Computed properties of In2SbCl (R-3m)

In2SbCl was modelled from In2PCl (R-3m; itself made from InTe by substitution) by replacing P by Sb.

How was it computed?
The geometry is from PBEsol (VASP, 450 eV cutoff) under symmetry constraints. Values from the machine-learned potential PET-OMat-S follow a separate relaxation.

Computing times, on virtual CPUs of a shared server
Method | k-points | One run
PBEsol (VASP) | 10×10×10 | 1.8 min on 1 CPU
PET-OMat-S | n/a | under 1 s on 1 CPU
One run is the wall time to compute the 4-atom cell from scratch, at fixed geometry with those k-points, plus any analysis of its bands, orbitals and charges, which differs between methods.

A machine-learned potential finds that this structure, once disturbed, distorts and gains at least 62 meV per atom. The density of states is a broadened average over interpolated bands, and can be 20% or more from the value at the Fermi level itself. The Fermi velocity is from interpolated bands, which at times puts it 10 to 20% too low.

What does the calculation predict?
Method | Formation energy (eV/atom) | Volume per atom (Å³) | Density of states at E_F (states/eV per atom) | Mean Fermi velocity (10⁵ m/s)
PBEsol | −0.264 | 28.48 | 0.48 | 5.1
PET-OMat-S | −0.379 | 31.29 | n/a | n/a

It has no band gap in PBEsol, and the states at the Fermi level are mainly In s, In p and Sb p.

What is known of its stability?
At 0 K, PET-OMat-S finds it unstable against strain.

Where are the atoms?
The crystal is trigonal (R-3m). Its primitive cell in JSON:
{"lattice_angstrom": [[2.2106, 3.8289, 0.0], [-2.2106, 3.8289, 0.0], [0.0, -2.5526, 6.7304]], "species": ["Sb", "Cl", "In", "In"], "fractional": [[0.0, 0.0, 0.0], [0.5, 0.5, 0.5], [0.258, 0.258, 0.7739], [0.742, 0.742, 0.2261]]}